Crystal record: SrCa3Mg6Ga2 (R3m)

SrCa3Mg6Ga2 was modelled from Ca2Mg3Ga (R-3m) by replacing 25% of the Ca by Sr in an ordered pattern.

Structure relaxed by r2SCAN in our DFT code. Relaxed separately: PBEsol (our DFT code), the machine-learned potential PET-OMat-S and rMS-RPBEl (VASP).

Computing times, on virtual CPUs of a shared AMD EPYC server
Method | k-points | One run
r2SCAN (our DFT code) | 6×6×6 | 2.2 min on 1 CPU
PBEsol (our DFT code) | 6×6×6 | 79 s on 1 CPU
SCAN (VASP) | 6×6×6 | not given
rMS-RPBEl (VASP) | 6×6×6 | not given
PET-OMat-S | n/a | under 1 s on 1 CPU
One run is the wall time to compute the 12-atom cell from scratch, at fixed geometry with those k-points, plus any analysis of its bands, orbitals and charges, which differs between methods.

rMS-RPBEl is a regularised meta-GGA “made simple”, meant for molecules on metals. The density of states is a broadened average over interpolated bands, and can be 20% or more from the value at the Fermi level itself.

The crystal is trigonal (R3m). Its primitive cell in fractional coordinates:
a, b, c = 6.068, 6.068, 10.546 Å; α, β, γ = 90°, 106.72°, 60°
Mg 0.9968 0.2525 0.246
Mg 0.0034 0.7479 0.7547
Mg 0.9968 0.7508 0.246
Mg 0.0034 0.2487 0.7547
Mg 0.4985 0.7508 0.246
Mg 0.5026 0.2487 0.7547
Sr 0.3722 0.8139 0.5583
Ca 0.3726 0.3137 0.0589
Ca 0.6282 0.6859 0.9423
Ca 0.6256 0.1872 0.4385
Ga 0.0005 0.9997 0.0008
Ga 0.9994 0.5003 0.4991

Property | r2SCAN | PBEsol | PET-OMat-S | rMS-RPBEl
Formation energy (eV/atom) | −0.210 | −0.203 | −0.172 | −0.176
Volume per atom (Å³) | 26.43 | 25.84 | 26.80 | 27.82
Bulk modulus (GPa) | n/a | 34 | 29 | n/a
Density of states within 0.4 eV of E_F (states/eV per atom) | 0.58 | 0.63 | n/a | 0.61
Shear modulus (GPa) | n/a | 21 | 14 | n/a
Debye temperature from elasticity (K) | n/a | 317 | 261 | n/a

It has no band gap in r2SCAN.

At 0 K, r2SCAN finds no imaginary vibration at the zone centre. Its r2SCAN energy of mixing from Ca2Mg3Ga and Sr2Mg3Ga in the R-3m structure is +3 meV/atom.